Relaxed structures: MnCuZn6

In MnCuZn6, every Mn atom was replaced by V, Fe or Hf. Each began in the structure of MnCuZn6, and the atoms and the lattice relaxed within its symmetry.

MnCuZn6 (P4/mmm), spin-polarized, relaxed in HISS:
{"group": "P4/mmm", "cell": {"a": 4.081, "c": 6.886}, "sites": [["Cu", "1b", 0, 0, 0.5], ["Mn", "1a", 0, 0, 0], ["Zn", "1c", 0.5, 0.5, 0], ["Zn", "1d", 0.5, 0.5, 0.5], ["Zn", "4i", 0, 0.5, 0.2629]]}

VCuZn6 (P4/mmm), relaxed in r2SCAN+rVV10:
{"group": "P4/mmm", "cell": {"a": 3.933, "c": 6.841}, "sites": [["Cu", "1b", 0, 0, 0.5], ["V", "1a", 0, 0, 0], ["Zn", "1c", 0.5, 0.5, 0], ["Zn", "1d", 0.5, 0.5, 0.5], ["Zn", "4i", 0, 0.5, 0.2559]]}

VCuZn6 (P4/mmm), relaxed in HSE06:
{"group": "P4/mmm", "cell": {"a": 4.015, "c": 6.903}, "sites": [["Cu", "1b", 0, 0, 0.5], ["V", "1a", 0, 0, 0], ["Zn", "1c", 0.5, 0.5, 0], ["Zn", "1d", 0.5, 0.5, 0.5], ["Zn", "4i", 0, 0.5, 0.2531]]}

VCuZn6 (P4/mmm), relaxed in HISS:
{"group": "P4/mmm", "cell": {"a": 3.987, "c": 6.921}, "sites": [["Cu", "1b", 0, 0, 0.5], ["V", "1a", 0, 0, 0], ["Zn", "1c", 0.5, 0.5, 0], ["Zn", "1d", 0.5, 0.5, 0.5], ["Zn", "4i", 0, 0.5, 0.2519]]}

FeCuZn6 (P4/mmm), spin-polarized, not the ground state, relaxed in PBEsol:
{"group": "P4/mmm", "cell": {"a": 3.685, "c": 7.541}, "sites": [["Cu", "1b", 0, 0, 0.5], ["Fe", "1a", 0, 0, 0], ["Zn", "1c", 0.5, 0.5, 0], ["Zn", "1d", 0.5, 0.5, 0.5], ["Zn", "4i", 0, 0.5, 0.2479]]}

FeCuZn6 (P4/mmm), spin-polarized, not the ground state, relaxed in r2SCAN+rVV10:
{"group": "P4/mmm", "cell": {"a": 3.728, "c": 7.452}, "sites": [["Cu", "1b", 0, 0, 0.5], ["Fe", "1a", 0, 0, 0], ["Zn", "1c", 0.5, 0.5, 0], ["Zn", "1d", 0.5, 0.5, 0.5], ["Zn", "4i", 0, 0.5, 0.2509]]}

FeCuZn6 (P4/mmm), spin-polarized, not the ground state, relaxed in HSE06:
{"group": "P4/mmm", "cell": {"a": 3.81, "c": 7.636}, "sites": [["Cu", "1b", 0, 0, 0.5], ["Fe", "1a", 0, 0, 0], ["Zn", "1c", 0.5, 0.5, 0], ["Zn", "1d", 0.5, 0.5, 0.5], ["Zn", "4i", 0, 0.5, 0.2495]]}

HfCuZn6 (P4/mmm), relaxed in PBEsol:
{"group": "P4/mmm", "cell": {"a": 4.083, "c": 6.872}, "sites": [["Cu", "1b", 0, 0, 0.5], ["Hf", "1a", 0, 0, 0], ["Zn", "1c", 0.5, 0.5, 0], ["Zn", "1d", 0.5, 0.5, 0.5], ["Zn", "4i", 0, 0.5, 0.2723]]}

HfCuZn6 (P4/mmm), relaxed in r2SCAN+rVV10:
{"group": "P4/mmm", "cell": {"a": 4.089, "c": 6.862}, "sites": [["Cu", "1b", 0, 0, 0.5], ["Hf", "1a", 0, 0, 0], ["Zn", "1c", 0.5, 0.5, 0], ["Zn", "1d", 0.5, 0.5, 0.5], ["Zn", "4i", 0, 0.5, 0.2732]]}

HfCuZn6 (P4/mmm), relaxed in HSE06:
{"group": "P4/mmm", "cell": {"a": 4.152, "c": 7.029}, "sites": [["Cu", "1b", 0, 0, 0.5], ["Hf", "1a", 0, 0, 0], ["Zn", "1c", 0.5, 0.5, 0], ["Zn", "1d", 0.5, 0.5, 0.5], ["Zn", "4i", 0, 0.5, 0.2719]]}

HfCuZn6 (P4/mmm), relaxed in HISS:
{"group": "P4/mmm", "cell": {"a": 4.138, "c": 6.993}, "sites": [["Cu", "1b", 0, 0, 0.5], ["Hf", "1a", 0, 0, 0], ["Zn", "1c", 0.5, 0.5, 0], ["Zn", "1d", 0.5, 0.5, 0.5], ["Zn", "4i", 0, 0.5, 0.2726]]}
